C9H3Br2NO2S (C2/c)

C9H3Br2NO2S was modelled from C9H3Cl2NO2S (C2/c) by replacing Cl by Br.

Method
We optimised the atoms and lattice with plane-wave r2SCAN+D3(BJ) in our DFT code, keeping the symmetry. For comparison we relaxed it with the hybrid HSE06+D3(BJ) (our DFT code).

Computing times, on virtual CPUs of a shared Intel Xeon server
Method | k-points | One run
r2SCAN+D3(BJ) (our DFT code) | 4×4×1 | 1.9 min on 4 CPUs
r2SCAN+D3(BJ) (VASP) | 4×4×1 | not given
r2SCAN+D4 (our DFT code) | 4×4×1 | 2.4 min on 12 CPUs
mTASK (VASP) | 4×4×1 | not given
HSE12 (our DFT code) | 3×3×1 | 3 min on 4 CPUs
HSE06+D3(BJ) (our DFT code) | 3×3×1 | 2.8 min on 4 CPUs
One run is the wall time to compute the 72-atom cell from scratch, at fixed geometry with those k-points, plus any analysis of its bands, orbitals and charges, which differs between methods. Semilocal runs correct the energies, forces and stresses of HSE12 (our DFT code) and HSE06+D3(BJ) (our DFT code) for a coarse k-mesh, and a single run's time leaves them out.

The formation energy's elemental references include the Br2 molecule, diamond-cubic C and the S8 molecule. HSE06+D3(BJ) (our DFT code): In tests on layered crystals, this functional made a layer's own lattice about 1% too small, and put the layers about 3% too close. The HSE06+D3(BJ) k-mesh is coarse, which can put its gap about 0.05 eV off.

Properties
Property | r2SCAN+D3(BJ) | HSE06+D3(BJ)
Band gap (eV) | 2.88 | 3.71
Formation energy (eV/atom) | −0.102 | −0.071
Volume per atom (Å³) | 13.57 | 13.64

In r2SCAN+D3(BJ) the gap is nearly direct; the valence edge is mainly C p and O p; the conduction edge is mainly C p and N p.

Stability
At 0 K, rVV10 in our DFT code finds no imaginary vibration at the zone centre.

Structure
data_C9H3Br2NO2S
_symmetry_space_group_name_H-M 'C2/c'
_symmetry_Int_Tables_number 15
_cell_length_a 18.446
_cell_length_b 5.92
_cell_length_c 19.076
_cell_angle_alpha 90
_cell_angle_beta 110.25
_cell_angle_gamma 90
loop_
_atom_site_label
_atom_site_fract_x
_atom_site_fract_y
_atom_site_fract_z
H1 0.1244 0.3452 0.1459
H2 0.4889 0.1834 0.1169
H3 0.2704 0.378 0.0591
C1 0.0997 0.1811 0.1286
C2 0.1104 0.042 0.0763
C3 0.0689 0.1634 0.568
C4 0.0271 0.1812 0.6142
C5 0.1548 0.0689 0.4827
C6 0.1955 0.0301 0.4352
C7 0.1914 0.1875 0.3796
C8 0.1458 0.3779 0.3743
C9 0.1127 0.2708 0.474
N1 0.1093 0.4179 0.4214
O1 0.1575 0.0892 0.0358
O2 0.0717 0.672 0.0183
S1 0.0397 0.0566 0.1688
Br1 0.2466 0.1371 0.3146
Br2 0.3715 0.0929 0.2039